Crystal record: KAlBiH (P3m1)

KAlBiH was built from CsInBiH (P3m1) by replacing Cs by K, then replacing In by Al.

r2SCAN: meta-GGA DFT (VASP), gave the structure
HSE06: hybrid DFT (VASP), relaxed for itself
PBEsol: plane-wave DFT (GPAW), relaxed for itself

Computing times, on virtual CPUs of a shared AMD EPYC server
Method | k-points | One run
r2SCAN (VASP) | 7×7×5 | not given
r2SCAN (GPAW) | 7×7×5 | 69 s on 2 CPUs
PBEsol (GPAW) | 7×7×5 | 34 s on 2 CPUs
r2SCAN+D3(BJ) (GPAW) | 7×7×5 | 1.9 min on 2 CPUs
r2SCAN50 (VASP) | 4×4×3 | not given
HSE06 (VASP) | 4×4×3 | not given
RPA@r2SCAN (VASP) | n/a | not given
One run is the wall time to compute the 4-atom cell from scratch, at fixed geometry with those k-points, plus any analysis of its bands, orbitals and charges, which differs between methods. Semilocal runs correct the energies, forces and stresses of r2SCAN50 (VASP) and HSE06 (VASP) for a coarse k-mesh, and a single run's time leaves them out. The RPA's time for a cell covers about twenty starts of its program, on the primitive cell and several k-meshes, which count as one run.

Spin-orbit coupling is left out of the properties listed below, though the crystal holds Bi. The HSE06 k-mesh is coarse, which can put its gap about 0.1 eV off.

Property | Method and value
Band gap (eV) | r2SCAN gives 1.12, HSE06 gives 1.32, PBEsol gives 0.77
Formation energy (eV/atom) | r2SCAN gives −0.362, HSE06 gives −0.329, PBEsol gives −0.258
Volume per atom (Å³) | r2SCAN gives 26.34, HSE06 gives 26.65, PBEsol gives 25.80
Bulk modulus (GPa) | r2SCAN gives 25, PBEsol gives 24
Harmonic-mean electron mass (m_e) | r2SCAN gives 0.079, HSE06 gives 0.082, PBEsol gives 0.062
Harmonic-mean hole mass (m_e) | r2SCAN gives 0.14, HSE06 gives 0.15, PBEsol gives 0.11

In r2SCAN the gap is direct; the valence edge is mainly Bi p; the conduction edge is mainly Al s and Bi s. r2SCAN50 typically makes a semiconductor's gap 2.2 eV too wide. The hybrid r2SCAN50 in the program VASP disagrees on the band gap, giving 3.59 eV.

At 0 K, PBEsol finds no imaginary vibration at the zone centre. The RPA's numerical error is about 5 meV per atom in a crystal with a clear gap and 15 in one without, or at times three times that, so it doesn't resolve smaller differences. In RPA@r2SCAN (VASP), at the r2SCAN geometry, this crystal's formation energy from the elements is −0.369 eV/atom.

data_KAlBiH
_symmetry_space_group_name_H-M 'P3m1'
_symmetry_Int_Tables_number 156
_cell_length_a 4.481
_cell_length_b 4.481
_cell_length_c 6.059
_cell_angle_alpha 90
_cell_angle_beta 90
_cell_angle_gamma 120
loop_
_atom_site_label
_atom_site_fract_x
_atom_site_fract_y
_atom_site_fract_z
H1 0.3333 0.6667 0.1412
Al1 0.3333 0.6667 0.4138
K1 0 0 0.0071
Bi1 0.6667 0.3333 0.5733